Relaxed structures: Na2PdC2

One point defect at a time was put into Na2PdC2: C vacancy; Na interstitial. The perfect cell has 30 atoms. Its lattice was held, and the atoms relaxed.

Na2PdC2 (P-3m1), relaxed in r2SCAN (VASP):
{"group": "P-3m1", "cell": {"a": 4.432, "c": 5.244}, "sites": [["C", "2c", 0, 0, 0.3798], ["Na", "2d", "1/3", "2/3", 0.7199], ["Pd", "1a", 0, 0, 0]]}

A neutral C vacancy in Na2PdC2 (P-3m1), 30-atom cell, spin-polarized, relaxed in r2SCAN (VASP):
{"group": "P31m", "cell": {"a": 7.677, "c": 10.488}, "sites": [["C", "1a", 0, 0, 0.2266], ["C", "1a", 0, 0, 0.3474], ["C", "1a", 0, 0, 0.7368], ["C", "2b", "1/3", "2/3", 0.1918], ["C", "2b", "1/3", "2/3", 0.3121], ["C", "2b", "1/3", "2/3", 0.6918], ["C", "2b", "1/3", "2/3", 0.8121], ["Na", "3c", 0, 0.3197, 0.1391], ["Na", "3c", 0, 0.3369, 0.6483], ["Na", "3c", 0, 0.652, 0.8488], ["Na", "3c", 0, 0.6689, 0.3673], ["Pd", "1a", 0, 0, 0.5454], ["Pd", "1a", 0, 0, 0.9199], ["Pd", "2b", "1/3", "2/3", 0.002], ["Pd", "2b", "1/3", "2/3", 0.5024]]}

A neutral C vacancy in Na2PdC2 (P-3m1), 30-atom cell, spin-polarized, relaxed in PBEsol (VASP):
{"group": "P31m", "cell": {"a": 7.723, "c": 10.422}, "sites": [["C", "1a", 0, 0, 0.2265], ["C", "1a", 0, 0, 0.3487], ["C", "1a", 0, 0, 0.7347], ["C", "2b", "1/3", "2/3", 0.1922], ["C", "2b", "1/3", "2/3", 0.3139], ["C", "2b", "1/3", "2/3", 0.6922], ["C", "2b", "1/3", "2/3", 0.8139], ["Na", "3c", 0, 0.3319, 0.3672], ["Na", "3c", 0, 0.3503, 0.8492], ["Na", "3c", 0, 0.663, 0.6477], ["Na", "3c", 0, 0.6832, 0.1364], ["Pd", "1a", 0, 0, 0.5457], ["Pd", "1a", 0, 0, 0.9162], ["Pd", "2b", "1/3", "2/3", 0.0031], ["Pd", "2b", "1/3", "2/3", 0.5034]]}

A neutral Na interstitial in Na2PdC2 (P-3m1), 30-atom cell, relaxed in r2SCAN (VASP):
{"group": "P31m", "cell": {"a": 7.677, "c": 10.488}, "sites": [["C", "3c", 0, 0.6672, 0.3128], ["C", "3c", 0, 0.6683, 0.1923], ["C", "3c", 0, 0.6771, 0.692], ["C", "3c", 0, 0.6847, 0.8128], ["Na", "1a", 0, 0, 0.1783], ["Na", "1a", 0, 0, 0.6011], ["Na", "1a", 0, 0, 0.8781], ["Na", "2b", "1/3", "2/3", 0.1391], ["Na", "2b", "1/3", "2/3", 0.631], ["Na", "3c", 0, 0.339, 0.3601], ["Na", "3c", 0, 0.3667, 0.8554], ["Pd", "3c", 0, 0.6669, 0.5022], ["Pd", "3c", 0, 0.6794, 0.0031]]}

A neutral Na interstitial in Na2PdC2 (P-3m1), 30-atom cell, relaxed in PBEsol (VASP):
{"group": "P31m", "cell": {"a": 7.723, "c": 10.422}, "sites": [["C", "3c", 0, 0.3152, 0.8137], ["C", "3c", 0, 0.323, 0.6915], ["C", "3c", 0, 0.3307, 0.1918], ["C", "3c", 0, 0.3326, 0.3137], ["Na", "1a", 0, 0, 0.1778], ["Na", "1a", 0, 0, 0.5969], ["Na", "1a", 0, 0, 0.8751], ["Na", "2b", "1/3", "2/3", 0.1386], ["Na", "2b", "1/3", "2/3", 0.6292], ["Na", "3c", 0, 0.6324, 0.8577], ["Na", "3c", 0, 0.6603, 0.3608], ["Pd", "3c", 0, 0.3189, 0.0033], ["Pd", "3c", 0, 0.3334, 0.5024]]}
